Orthorhombic LiCuN from first principles

LiCuN was derived from LiFeN (Pmn21) by replacing Fe by Cu.

Structure relaxed by PBEsol in the program VASP. Relaxed separately: the machine-learned potential SevenNet-0.

Computing times, on virtual CPUs of a shared Intel Xeon server
Method | k-points | One run
PBEsol (VASP) | 13×8×9 | not given
r2SCAN (Quantum ESPRESSO) | 13×8×9 | 4.4 min on 12 CPUs
r2SCAN-L (VASP) | 13×8×9 | not given
HSE06 (VASP) | 8×5×5 | not given
RPA@r2SCAN (VASP) | n/a | not given
SevenNet-0 | n/a | under 1 s on 1 CPU
PBEsol+DMFT (w2dynamics) | 16×10×10 | not given
One run is the wall time to compute the 6-atom cell from scratch, at fixed geometry with those k-points, plus any analysis of its bands, orbitals and charges, which differs between methods. The RPA's time for a cell covers about twenty starts of its program, on the primitive cell and several k-meshes, which count as one run. DMFT's k-points and times are for primitive cells, which can have fewer atoms, and one run covers its bands and all the iterations of its loop.

A machine-learned potential finds that this structure, once disturbed, distorts and gains at least 12 meV per atom. The density of states is a broadened average over interpolated bands, and can be 20% or more from the value at the Fermi level itself.

The crystal is orthorhombic (Pmn21). Its primitive cell in POSCAR format:
LiCuN
1.0
2.9204 0 0
0 4.5495 0
0 0 4.6772
Li N Cu
2 2 2
Direct
0 0.0528 0.0406
0.5 0.9472 0.5406
0 0.7316 0.3408
0.5 0.2684 0.8408
0 0.4504 0.6411
0.5 0.5496 0.1411

Method | Formation energy (eV/atom) | Volume per atom (Å³) | Bulk modulus (GPa) | Density of states at E_F (states/eV per atom)
PBEsol | −0.039 | 10.36 | n/a | 0.46
SevenNet-0 | −0.019 | 10.87 | 92 | n/a

It has no band gap in PBEsol, and the states at the Fermi level are mainly Cu d and N p. Dynamical mean-field theory (PBEsol+DMFT in w2dynamics; U = 9.4 eV and J = 0.98 eV on Cu d; a static U of 6 eV on N p) describes the paramagnet at 600 K. Such results depend on U and J, and some true Mott insulators stay metals. The paramagnet is a Fermi liquid. It has a mass enhancement of 1.0 and no large unscreened d moment.

At 0 K, SevenNet-0 finds no imaginary vibration in a supercell of 48 atoms. The RPA's numerical error is about 5 meV per atom in a crystal with a clear gap and 15 in one without, or at times three times that, so it doesn't resolve smaller differences. In RPA@r2SCAN (VASP), at the PBEsol geometry and so with some strain energy, this crystal's formation energy from the elements is 0.069 eV/atom.